Relaxed structures: In6AlP7

In In6AlP7, every P atom was replaced by N, As or Sb. Each began in the structure of In6AlP7, and the atoms and the lattice relaxed within its symmetry.

In6AlP7 (I-4m2), relaxed in r2SCAN:
{"group": "I-4m2", "cell": {"a": 4.131, "c": 40.901}, "sites": [["Al", "2b", 0, 0, 0.5], ["In", "4e", 0, 0, 0.0675], ["In", "4e", 0, 0, 0.2135], ["In", "4e", 0, 0, 0.3595], ["P", "2d", 0, 0.5, 0.75], ["P", "4f", 0, 0.5, 0.0306], ["P", "4f", 0, 0.5, 0.177], ["P", "4f", 0, 0.5, 0.604]]}

In6AlP7 (I-4m2), relaxed in PBEsol:
{"group": "I-4m2", "cell": {"a": 4.116, "c": 40.665}, "sites": [["Al", "2b", 0, 0, 0.5], ["In", "4e", 0, 0, 0.0675], ["In", "4e", 0, 0, 0.2135], ["In", "4e", 0, 0, 0.3595], ["P", "2d", 0, 0.5, 0.75], ["P", "4f", 0, 0.5, 0.0307], ["P", "4f", 0, 0.5, 0.177], ["P", "4f", 0, 0.5, 0.604]]}

In6AlN7 (I-4m2), relaxed in r2SCAN:
{"group": "I-4m2", "cell": {"a": 3.463, "c": 34.438}, "sites": [["Al", "2b", 0, 0, 0.5], ["In", "4e", 0, 0, 0.0638], ["In", "4e", 0, 0, 0.2128], ["In", "4e", 0, 0, 0.3617], ["N", "2d", 0, 0.5, 0.75], ["N", "4f", 0, 0.5, 0.0262], ["N", "4f", 0, 0.5, 0.1755], ["N", "4f", 0, 0.5, 0.6011]]}

In6AlN7 (I-4m2), relaxed in PBEsol:
{"group": "I-4m2", "cell": {"a": 3.46, "c": 34.307}, "sites": [["Al", "2b", 0, 0, 0.5], ["In", "4e", 0, 0, 0.0639], ["In", "4e", 0, 0, 0.2128], ["In", "4e", 0, 0, 0.3617], ["N", "2d", 0, 0.5, 0.75], ["N", "4f", 0, 0.5, 0.0263], ["N", "4f", 0, 0.5, 0.1756], ["N", "4f", 0, 0.5, 0.6011]]}

In6AlAs7 (I-4m2), relaxed in r2SCAN:
{"group": "I-4m2", "cell": {"a": 4.276, "c": 42.285}, "sites": [["Al", "2b", 0, 0, 0.5], ["As", "2d", 0, 0.5, 0.75], ["As", "4f", 0, 0.5, 0.0308], ["As", "4f", 0, 0.5, 0.177], ["As", "4f", 0, 0.5, 0.6041], ["In", "4e", 0, 0, 0.0677], ["In", "4e", 0, 0, 0.2135], ["In", "4e", 0, 0, 0.3594]]}

In6AlSb7 (I-4m2), relaxed in r2SCAN:
{"group": "I-4m2", "cell": {"a": 4.599, "c": 45.429}, "sites": [["Al", "2b", 0, 0, 0.5], ["In", "4e", 0, 0, 0.0684], ["In", "4e", 0, 0, 0.2137], ["In", "4e", 0, 0, 0.359], ["Sb", "2d", 0, 0.5, 0.75], ["Sb", "4f", 0, 0.5, 0.0318], ["Sb", "4f", 0, 0.5, 0.1773], ["Sb", "4f", 0, 0.5, 0.6047]]}

In6AlSb7 (I-4m2), relaxed in PBEsol:
{"group": "I-4m2", "cell": {"a": 4.579, "c": 45.118}, "sites": [["Al", "2b", 0, 0, 0.5], ["In", "4e", 0, 0, 0.0685], ["In", "4e", 0, 0, 0.2137], ["In", "4e", 0, 0, 0.359], ["Sb", "2d", 0, 0.5, 0.75], ["Sb", "4f", 0, 0.5, 0.0319], ["Sb", "4f", 0, 0.5, 0.1774], ["Sb", "4f", 0, 0.5, 0.6047]]}

In6AlAs7 (I-4m2), held on the lattice of In6AlP7, relaxed in r2SCAN:
{"group": "I-4m2", "cell": {"a": 4.131, "c": 40.902}, "sites": [["Al", "2b", 0, 0, 0.5], ["As", "2d", 0, 0.5, 0.75], ["As", "4f", 0, 0.5, 0.0305], ["As", "4f", 0, 0.5, 0.1769], ["As", "4f", 0, 0.5, 0.6039], ["In", "4e", 0, 0, 0.0674], ["In", "4e", 0, 0, 0.2135], ["In", "4e", 0, 0, 0.3596]]}

In6AlAs7 (I-4m2), held on the lattice of In6AlP7, relaxed in PBEsol:
{"group": "I-4m2", "cell": {"a": 4.116, "c": 40.665}, "sites": [["Al", "2b", 0, 0, 0.5], ["As", "2d", 0, 0.5, 0.75], ["As", "4f", 0, 0.5, 0.0305], ["As", "4f", 0, 0.5, 0.1769], ["As", "4f", 0, 0.5, 0.6039], ["In", "4e", 0, 0, 0.0674], ["In", "4e", 0, 0, 0.2135], ["In", "4e", 0, 0, 0.3596]]}
